Relaxed structures: CeNi4Si

In CeNi4Si, every Si atom was replaced by Al, Ge, Sn or Pb. Each began in the structure of CeNi4Si, and the atoms and the lattice relaxed within its symmetry.

CeNi4Al (Cmmm), relaxed in PBE (GPAW):
{"group": "Cmmm", "cell": {"a": 5.064, "b": 8.384, "c": 4.081}, "sites": [["Al", "2c", 0, 0.5, 0.5], ["Ce", "2a", 0, 0, 0], ["Ni", "4f", 0.25, 0.25, 0.5], ["Ni", "4i", 0, 0.3297, 0]]}

CeNi4Al (Cmmm), held on the lattice of CeNi4Si, relaxed in PBE (GPAW):
{"group": "Cmmm", "cell": {"a": 5.079, "b": 8.175, "c": 4.023}, "sites": [["Al", "2c", 0, 0.5, 0.5], ["Ce", "2a", 0, 0, 0], ["Ni", "4f", 0.25, 0.25, 0.5], ["Ni", "4i", 0, 0.3287, 0]]}
